Relaxed structures: Pt2AuAg

Shear strain was applied to Pt2AuAg between [100] and [010]. The strain is the decrease of the right angle between them, in hundredths of a radian. Indices refer to the conventional cell of the ordered crystal (C2/m). On the hexagonal axes of the simpler crystal in which Ag and Au aren't told apart, [010] is of the type <11-20>. Only the atoms relaxed in the strained cells.

Pt2AuAg (C2/m), +1.12% shear strain between [100] and [010], relaxed in PBEsol (VASP):
{"group": "P-1", "cell": {"a": 2.787, "b": 4.821, "c": 4.944, "alpha": 99.36, "beta": 105.73, "gamma": 90.11}, "sites": [["Ag", "1e", 0.5, 0.5, 0], ["Au", "1a", 0, 0, 0], ["Pt", "2i", 0.2506, 0.7499, 0.5013]]}

Pt2AuAg (C2/m), +2.25% shear strain between [100] and [010], relaxed in PBEsol (VASP):
{"group": "P-1", "cell": {"a": 2.788, "b": 4.821, "c": 4.929, "alpha": 99.36, "beta": 105.13, "gamma": 90.22}, "sites": [["Ag", "1e", 0.5, 0.5, 0], ["Au", "1a", 0, 0, 0], ["Pt", "2i", 0.2505, 0.7499, 0.5012]]}

Pt2AuAg (C2/m), +3.38% shear strain between [100] and [010], relaxed in PBEsol (VASP):
{"group": "P-1", "cell": {"a": 2.788, "b": 4.821, "c": 4.914, "alpha": 99.35, "beta": 104.53, "gamma": 90.33}, "sites": [["Ag", "1e", 0.5, 0.5, 0], ["Au", "1a", 0, 0, 0], ["Pt", "2i", 0.2504, 0.7499, 0.5012]]}
